Trigonal Ag3Au2In from first principles

Ag3Au2In was derived from Ag3Cu2In (P3m1; itself made from Ag by substitution) by replacing Cu by Au.

We optimised the atoms and lattice with plane-wave PBE in VASP, keeping the symmetry. For comparison we relaxed it with the machine-learned potential PET-OMat-S.

Computing times, on virtual CPUs of a shared server
Method | k-points | One run
PBE (VASP) | 12×12×1 | 3.9 min on 2 CPUs
PET-OMat-S | n/a | under 1 s on 1 CPU
One run is the wall time to compute the 12-atom cell from scratch, at fixed geometry with those k-points, plus any analysis of its bands, orbitals and charges, which differs between methods.

The density of states is a broadened average over interpolated bands, and can be 20% or more from the value at the Fermi level itself.

Trigonal, P3m1 (No. 156), with a = 3.038 Å, c = 28.396 Å
Au 1a (0, 0, 0.1672), 1b (1/3, 2/3, 0.0847), 1a (0, 0, 0.3297), 1a (0, 0, 0.6668)
Ag 1a (0, 0, 0.0035), 1c (2/3, 1/3, 0.2481), 1b (1/3, 2/3, 0.4113), 1c (2/3, 1/3, 0.5851), 1b (1/3, 2/3, 0.7484), 1c (2/3, 1/3, 0.9220)
In 1a (0, 0, 0.4982), 1a (0, 0, 0.8350)

At 0 K, PET-OMat-S finds no imaginary vibration in a supercell of 48 atoms.

Formation energy (eV/atom): PBE gives 0.015, PET-OMat-S gives 0.001
Volume per atom (Å³): PBE gives 18.92, PET-OMat-S gives 18.88
Bulk modulus (GPa): PET-OMat-S gives 84
Density of states within 0.4 eV of E_F (states/eV per atom): PBE gives 0.31

It has no band gap in PBE.